Computed properties of PbCdSe2 (P3m1)

PbCdSe2 was built from PbCdS2 (P3m1; itself made from CdS by substitution) by replacing S by Se.

Method
We optimised the atoms and lattice with plane-wave LDA in VASP, keeping the symmetry. We then ran the hybrid HSE06@PBE (GPAW) and MS2 (GPAW) on the result. For comparison we relaxed it with the machine-learned potential PET-OMat-S.

Computing times, on virtual CPUs of a shared server
Method | k-points | One run
LDA (VASP) | 8×8×4 | not given
MS2 (GPAW) | 8×8×4 | 2.8 min on 2 CPUs
HSE06@PBE (GPAW) | 5×5×2 | 46 s on 2 CPUs
PET-OMat-S | n/a | under 1 s on 1 CPU
One run is the wall time to compute the 4-atom cell from scratch, at fixed geometry with those k-points, plus any analysis of its bands, orbitals and charges, which differs between methods.

A machine-learned potential finds that this structure, once disturbed, distorts and gains at least 40 meV per atom. The HSE06@PBE k-mesh misses a band edge, which was reached by a step of 0.23 eV along the LDA bands. Spin-orbit coupling is left out of the properties listed below, though the crystal holds Pb.

Structure
The crystal is trigonal (P3m1). Its primitive cell in JSON:
{"lattice_angstrom": [[4.2715, 0.0, 0.0], [-2.1357, 3.6992, 0.0], [0.0, 0.0, 8.0357]], "species": ["Se", "Se", "Cd", "Pb"], "fractional": [[0.0, 0.0, 0.8359], [0.6667, 0.3333, 0.4018], [0.0, 0.0, 0.505], [0.6667, 0.3333, 0.0113]]}

Cd has 4 Se at 2.60 to 2.66 Å; Pb has 4 Se at 2.84 to 3.14 Å.

Properties
Property | Method and value
Band gap (eV) | LDA gives 0.70, HSE06@PBE gives 1.33, MS2 gives 0.92
Formation energy (eV/atom) | LDA gives −0.362, PET-OMat-S gives −0.488
Volume per atom (Å³) | LDA gives 31.74, PET-OMat-S gives 34.92
Harmonic-mean electron mass (m_e) | LDA gives 0.321
Highest TO phonon at Γ (cm⁻¹) | LDA gives 188, PET-OMat-S gives 164

In LDA the gap is indirect; the valence edge is mainly Se p.

Stability
At 0 K, LDA finds no imaginary vibration at the zone centre, though PET-OMat-S finds almost no stiffness against one strain.